Relaxed structures: MgPb2S2Se

In MgPb2S2Se, one Se atom in 4 was replaced by Cl or Sb. All runs used one cell of 24 atoms, in which the atoms and the lattice relaxed.

MgPb2S2Se (P3m1), relaxed in r2SCAN (our DFT code):
{"group": "P3m1", "cell": {"a": 4.081, "c": 10.22}, "sites": [["Mg", "1c", "2/3", "1/3", 0.6776], ["Pb", "1a", 0, 0, 0.9908], ["Pb", "1b", "1/3", "2/3", 0.3394], ["S", "1b", "1/3", "2/3", 0.8051], ["S", "1c", "2/3", "1/3", 0.1606], ["Se", "1a", 0, 0, 0.5266]]}

MgPb2S2Se (P3m1), relaxed in LDA (our DFT code):
{"group": "P3m1", "cell": {"a": 4.011, "c": 9.986}, "sites": [["Mg", "1b", "1/3", "2/3", 0.6773], ["Pb", "1a", 0, 0, 0.9902], ["Pb", "1c", "2/3", "1/3", 0.3383], ["S", "1b", "1/3", "2/3", 0.1611], ["S", "1c", "2/3", "1/3", 0.8059], ["Se", "1a", 0, 0, 0.5272]]}

MgPb2S2Se (P3m1), relaxed in r2SCAN+rVV10 (our DFT code):
{"group": "P3m1", "cell": {"a": 4.06, "c": 10.177}, "sites": [["Mg", "1b", "1/3", "2/3", 0.3227], ["Pb", "1a", 0, 0, 0.0095], ["Pb", "1c", "2/3", "1/3", 0.6608], ["S", "1b", "1/3", "2/3", 0.8391], ["S", "1c", "2/3", "1/3", 0.1946], ["Se", "1a", 0, 0, 0.4732]]}

Cl substituting for Se in MgPb2S2Se (P3m1), 1 in 4, spin-polarized, relaxed in r2SCAN (our DFT code):
{"group": "P3m1", "cell": {"a": 8.023, "c": 10.524}, "sites": [["Cl", "1a", 0, 0, 0.4463], ["Mg", "1c", "2/3", "1/3", 0.3253], ["Mg", "3d", 0.1683, 0.3366, 0.3191], ["Pb", "1a", 0, 0, 0.0125], ["Pb", "1b", "1/3", "2/3", 0.6608], ["Pb", "3d", 0.3322, 0.1661, 0.6655], ["Pb", "3d", 0.5007, 0.0015, 0.0125], ["S", "1b", "1/3", "2/3", 0.1913], ["S", "1c", "2/3", "1/3", 0.8158], ["S", "3d", 0.1678, 0.3356, 0.8452], ["S", "3d", 0.333, 0.1665, 0.2004], ["Se", "3d", 0.0014, 0.5007, 0.4732]]}

Cl substituting for Se in MgPb2S2Se (P3m1), 1 in 4, spin-polarized, relaxed in PBEsol (VASP):
{"group": "P3m1", "cell": {"a": 7.966, "c": 10.368}, "sites": [["Cl", "1a", 0, 0, 0.4485], ["Mg", "1c", "2/3", "1/3", 0.3252], ["Mg", "3d", 0.1685, 0.337, 0.3194], ["Pb", "1a", 0, 0, 0.0131], ["Pb", "1b", "1/3", "2/3", 0.663], ["Pb", "3d", 0.3322, 0.1661, 0.6659], ["Pb", "3d", 0.5007, 0.0014, 0.0125], ["S", "1b", "1/3", "2/3", 0.1906], ["S", "1c", "2/3", "1/3", 0.82], ["S", "3d", 0.1677, 0.3354, 0.8436], ["S", "3d", 0.3329, 0.1664, 0.1989], ["Se", "3d", 0.001, 0.5005, 0.4729]]}

Cl substituting for Se in MgPb2S2Se (P3m1), 1 in 4, spin-polarized, relaxed in LDA (our DFT code):
{"group": "P3m1", "cell": {"a": 7.882, "c": 10.275}, "sites": [["Cl", "1a", 0, 0, 0.4477], ["Mg", "1c", "2/3", "1/3", 0.3256], ["Mg", "3d", 0.1686, 0.3371, 0.3197], ["Pb", "1a", 0, 0, 0.0137], ["Pb", "1b", "1/3", "2/3", 0.6633], ["Pb", "3d", 0.3305, 0.1652, 0.6654], ["Pb", "3d", 0.5012, 0.0023, 0.0125], ["S", "1b", "1/3", "2/3", 0.1904], ["S", "1c", "2/3", "1/3", 0.8188], ["S", "3d", 0.1678, 0.3355, 0.8438], ["S", "3d", 0.3329, 0.1665, 0.1993], ["Se", "3d", 0.0009, 0.5004, 0.4728]]}

Cl substituting for Se in MgPb2S2Se (P3m1), 1 in 4, spin-polarized, relaxed in r2SCAN+rVV10 (our DFT code):
{"group": "P3m1", "cell": {"a": 7.974, "c": 10.492}, "sites": [["Cl", "1a", 0, 0, 0.4463], ["Mg", "1c", "2/3", "1/3", 0.326], ["Mg", "3d", 0.1687, 0.3374, 0.3195], ["Pb", "1a", 0, 0, 0.0136], ["Pb", "1b", "1/3", "2/3", 0.6622], ["Pb", "3d", 0.3303, 0.1651, 0.6652], ["Pb", "3d", 0.5015, 0.003, 0.0124], ["S", "1b", "1/3", "2/3", 0.1905], ["S", "1c", "2/3", "1/3", 0.815], ["S", "3d", 0.1679, 0.3357, 0.8451], ["S", "3d", 0.3329, 0.1665, 0.2003], ["Se", "3d", 0.0013, 0.5007, 0.4731]]}

Sb substituting for Se in MgPb2S2Se (P3m1), 1 in 4, relaxed in r2SCAN (our DFT code):
{"group": "P3m1", "cell": {"a": 8.196, "c": 10.284}, "sites": [["Mg", "1c", "2/3", "1/3", 0.3192], ["Mg", "3d", 0.173, 0.346, 0.3163], ["Pb", "1a", 0, 0, 0.0074], ["Pb", "1b", "1/3", "2/3", 0.6616], ["Pb", "3d", 0.3322, 0.1661, 0.6561], ["Pb", "3d", 0.5015, 0.003, 0.0053], ["S", "1b", "1/3", "2/3", 0.2002], ["S", "1c", "2/3", "1/3", 0.8517], ["S", "3d", 0.1666, 0.3333, 0.8417], ["S", "3d", 0.3339, 0.1669, 0.1972], ["Sb", "1a", 0, 0, 0.4765], ["Se", "3d", 0.5011, 0.0022, 0.4778]]}

Sb substituting for Se in MgPb2S2Se (P3m1), 1 in 4, relaxed in PBEsol (VASP):
{"group": "P3m1", "cell": {"a": 8.135, "c": 10.12}, "sites": [["Mg", "1c", "2/3", "1/3", 0.3218], ["Mg", "3d", 0.1743, 0.3486, 0.3178], ["Pb", "1a", 0, 0, 0.0105], ["Pb", "1b", "1/3", "2/3", 0.6637], ["Pb", "3d", 0.3307, 0.1654, 0.6594], ["Pb", "3d", 0.5024, 0.0048, 0.0064], ["S", "1b", "1/3", "2/3", 0.1949], ["S", "1c", "2/3", "1/3", 0.8463], ["S", "3d", 0.1666, 0.3332, 0.8411], ["S", "3d", 0.334, 0.167, 0.1955], ["Sb", "1a", 0, 0, 0.4725], ["Se", "3d", 0.5009, 0.0017, 0.4766]]}

Sb substituting for Se in MgPb2S2Se (P3m1), 1 in 4, relaxed in LDA (our DFT code):
{"group": "P3m1", "cell": {"a": 8.058, "c": 10.014}, "sites": [["Mg", "1c", "2/3", "1/3", 0.3219], ["Mg", "3d", 0.174, 0.3479, 0.3182], ["Pb", "1a", 0, 0, 0.0105], ["Pb", "1b", "1/3", "2/3", 0.6634], ["Pb", "3d", 0.3308, 0.1654, 0.6592], ["Pb", "3d", 0.5022, 0.0045, 0.0066], ["S", "1b", "1/3", "2/3", 0.1953], ["S", "1c", "2/3", "1/3", 0.8458], ["S", "3d", 0.1665, 0.333, 0.841], ["S", "3d", 0.3342, 0.1671, 0.1956], ["Sb", "1a", 0, 0, 0.4723], ["Se", "3d", 0.501, 0.0019, 0.4764]]}

Sb substituting for Se in MgPb2S2Se (P3m1), 1 in 4, relaxed in r2SCAN+rVV10 (our DFT code):
{"group": "P3m1", "cell": {"a": 8.156, "c": 10.229}, "sites": [["Mg", "1c", "2/3", "1/3", 0.3209], ["Mg", "3d", 0.1732, 0.3464, 0.3174], ["Pb", "1a", 0, 0, 0.009], ["Pb", "1b", "1/3", "2/3", 0.6622], ["Pb", "3d", 0.3322, 0.1661, 0.6575], ["Pb", "3d", 0.5016, 0.0031, 0.0059], ["S", "1b", "1/3", "2/3", 0.1986], ["S", "1c", "2/3", "1/3", 0.8502], ["S", "3d", 0.1666, 0.3333, 0.8408], ["S", "3d", 0.334, 0.167, 0.1961], ["Sb", "1a", 0, 0, 0.476], ["Se", "3d", 0.501, 0.002, 0.4766]]}
